Relaxed structures from a DFT study of SiGe (F-43m) with B on 1.56% of the Si sites (3.7×10²⁰ cm⁻³); ordered alloy, periodic array of neutral dopants, at the undoped r2SCAN lattice

They can include metastable forms, forms that only their symmetry keeps from distorting, and reference structures, such as a clean host or a free molecule. Many lattices were held, and may come from another functional.

A doped cell (1 B, 64 Ge and 63 Si atoms), relaxed in r2SCAN on the undoped crystal's lattice:
128
Lattice="0 11.0936 11.0936 11.0936 0 11.0936 11.0936 11.0936 0" pbc="T T T"
Ge 0 0 0
Ge 2.773 2.773 -0.001
Ge 8.321 8.321 -0.001
Si 1.383 1.39 1.39
Si 4.16 4.161 1.386
Si 6.932 6.934 1.386
Si 9.703 9.711 1.39
Ge 2.773 -0.001 2.773
Ge 5.546 2.773 2.773
Ge 2.77 5.545 2.775
Ge 8.321 5.547 2.773
Ge 5.548 8.324 2.775
Ge 11.094 8.321 2.773
Si 4.16 1.386 4.161
Si 1.376 4.16 4.16
Si 6.933 4.16 4.16
Si 4.16 6.934 4.159
Si 9.707 6.934 4.161
Si 6.933 9.718 4.16
Si 12.48 9.707 4.166
Si 9.66 12.527 4.175
Ge 2.77 2.775 5.545
Ge 8.321 2.773 5.547
Ge 5.546 5.547 5.547
Ge 2.773 8.321 5.548
Ge 8.319 8.324 5.545
Ge 11.073 11.114 5.539
Si 6.932 1.386 6.934
Si 4.16 4.159 6.934
Si 9.707 4.161 6.934
Si 1.383 6.93 6.93
Si 6.935 6.934 6.934
Si 12.486 6.933 6.933
Si 4.164 9.711 6.93
Si 9.706 9.713 6.933
Si 15.254 9.701 6.933
Si 6.948 12.527 6.887
Si 12.475 12.481 6.933
Si 9.66 15.239 6.887
Ge 8.321 -0.001 8.321
Ge 5.548 2.775 8.324
Ge 11.094 2.773 8.321
Ge 2.773 5.548 8.321
Ge 8.319 5.545 8.324
Ge 0 8.32 8.32
Ge 5.546 8.321 8.321
Ge 11.092 8.319 8.319
Ge 2.774 11.094 8.32
Ge 8.312 11.114 8.3
Ge 13.868 11.095 8.319
Ge 11.073 13.875 8.3
Si 9.703 1.39 9.711
Si 6.933 4.16 9.718
Si 12.48 4.166 9.707
Si 4.164 6.93 9.711
Si 9.706 6.933 9.713
Si 15.254 6.933 9.701
Si 1.387 9.707 9.707
Si 6.939 9.707 9.707
Si 12.48 9.707 9.707
Si 18.021 9.707 9.707
Si 4.164 12.484 9.703
Si 9.706 12.481 9.701
Si 15.254 12.481 9.713
Si 12.48 15.248 9.707
Si 6.933 15.254 9.696
Si 9.703 18.024 9.703
Ge 11.073 5.539 11.114
Ge 2.774 8.32 11.094
Ge 8.312 8.3 11.114
Ge 13.868 8.319 11.095
Ge 5.546 11.093 11.093
Ge 11.092 11.095 11.095
Ge 16.648 11.114 11.114
Ge 8.319 13.869 11.09
Ge 13.888 13.875 11.114
Ge 19.415 13.866 11.108
Ge 5.548 16.639 11.09
Ge 11.094 16.641 11.093
Ge 16.639 16.641 11.108
Si 9.66 4.175 12.527
Si 6.948 6.887 12.527
Si 12.475 6.933 12.481
Si 4.164 9.703 12.484
Si 9.706 9.701 12.481
Si 15.254 9.713 12.481
Si 6.935 12.48 12.48
Si 12.486 12.481 12.481
Si 18.012 12.527 12.527
Si 15.301 15.239 12.527
Si 9.707 15.252 12.48
Si 12.484 18.024 12.484
Ge 11.073 8.3 13.875
Ge 8.319 11.09 13.869
Ge 13.888 11.114 13.875
Ge 19.415 11.108 13.866
Ge 11.097 13.869 13.869
Ge 22.173 13.866 13.866
Ge 13.881 16.641 13.866
Ge 16.639 19.4 13.866
Ge 16.785 14.012 14.012
Ge 19.269 16.496 14.012
Si 9.66 6.887 15.239
Si 12.48 9.707 15.248
Si 15.301 12.527 15.239
Si 6.933 9.696 15.254
Si 9.707 12.48 15.252
Si 12.491 15.254 15.254
B 18.027 15.254 15.254
Si 15.301 17.98 15.269
Ge 19.269 14.012 16.496
Ge 16.785 16.496 16.496
Ge 5.548 11.09 16.639
Ge 11.094 11.093 16.641
Ge 16.639 11.108 16.641
Ge 13.881 13.866 16.641
Ge 11.097 16.639 16.639
Ge 22.173 16.641 16.641
Ge 13.888 19.393 16.632
Ge 19.415 19.4 16.641
Si 9.703 9.703 18.024
Si 12.484 12.484 18.024
Si 15.301 15.269 17.98
Si 18.012 17.98 17.98
Ge 16.639 13.866 19.4
Ge 13.888 16.632 19.393
Ge 19.415 16.641 19.4
Ge 16.648 19.393 19.393
